Crystal record: Hf2TaNbC4 (P2/m)

This crystal was built from Ti2TaNbC4 (P2/m; itself made from TaC by substitution) by replacing Ti by Hf.

Method
We optimised the atoms and lattice with plane-wave PBEsol in GPAW, keeping the symmetry. For comparison we relaxed it with the machine-learned potential PET-OMat-S.

Computing times, on virtual CPUs of a shared server
Method | k-points | One run
PBEsol (GPAW) | 7×11×7 | 2.8 min on 6 CPUs
r2SCAN+rVV10 (VASP) | 7×11×7 | not given
PET-OMat-S | n/a | under 1 s on 1 CPU
One run is the wall time to compute the 8-atom cell from scratch, at fixed geometry with those k-points, plus any analysis of its bands, orbitals and charges, which differs between methods.

The density of states is a broadened average over interpolated bands, and can be 20% or more from the value at the Fermi level itself. The formation energy's elemental references include diamond-cubic C.

Structure
The crystal is monoclinic (P2/m). Its primitive cell in fractional coordinates:
a, b, c = 5.555, 3.194, 5.537 Å; α, β, γ = 90°, 109.39°, 90°
C 0.2594 0 0.754
C 0.2589 0.5 0.2521
C 0.7411 0.5 0.7479
C 0.7406 0 0.246
Hf 0 0 0
Hf 0 0.5 0.5
Nb 0.5 0 0.5
Ta 0.5 0.5 0

Stability
At 0 K, PET-OMat-S finds no imaginary vibration in a supercell of 16 atoms.

Properties
Formation energy (eV/atom): PBEsol gives −0.859, PET-OMat-S gives −0.834
Volume per atom (Å³): PBEsol gives 11.58, PET-OMat-S gives 11.86
Bulk modulus (GPa): PET-OMat-S gives 263
Density of states at E_F (states/eV per atom): PBEsol gives 0.31

It has no band gap in PBEsol, and the states at the Fermi level are mainly Nb d, Ta d and Hf d.